Computed properties of CaInCo2Al8 (Cmmm)

This crystal was built from CaMgCo2Al8 (Cmmm; itself made from CaCo2Al9 by substitution) by replacing Mg by In.

The geometry is from PBE (VASP, 450 eV cutoff) under symmetry constraints. Single-point runs followed with r2SCAN (VASP). Values from the machine-learned potential MACE-MPA-0 follow a separate relaxation.

Computing times, on virtual CPUs of a shared server
Method | k-points | One run
PBE (VASP) | 5×5×9 | 6.5 min on 1 CPU
r2SCAN (VASP) | 5×5×9 | 4.9 min on 8 CPUs
MACE-MPA-0 | n/a | under 1 s on 1 CPU
One run is the wall time to compute the 12-atom cell from scratch, at fixed geometry with those k-points, plus any analysis of its bands, orbitals and charges, which differs between methods.

The density of states is a broadened average over interpolated bands, and can be 20% or more from the value at the Fermi level itself. The properties listed below are for a state with no moment on Co.

data_CaInCo2Al8
_symmetry_space_group_name_H-M 'Cmmm'
_symmetry_Int_Tables_number 65
_cell_length_a 7.916
_cell_length_b 14.287
_cell_length_c 3.879
_cell_angle_alpha 90
_cell_angle_beta 90
_cell_angle_gamma 90
loop_
_atom_site_label
_atom_site_fract_x
_atom_site_fract_y
_atom_site_fract_z
In1 0 0.5 0
Al1 0.25 0.25 0
Al2 0.3148 0.1142 0.5
Al3 0 0.2135 0.5
Ca1 0 0 0
Co1 0 0.3281 0

Method | Formation energy (eV/atom) | Volume per atom (Å³) | Bulk modulus (GPa) | Density of states within 0.4 eV of E_F (states/eV per atom)
PBE | −0.291 | 18.28 | n/a | 0.27
MACE-MPA-0 | −0.287 | 18.24 | 78 | n/a
r2SCAN | n/a | n/a | n/a | 0.22

It has no band gap in PBE.

At 0 K, MACE-MPA-0 finds no imaginary vibration in a supercell of 24 atoms.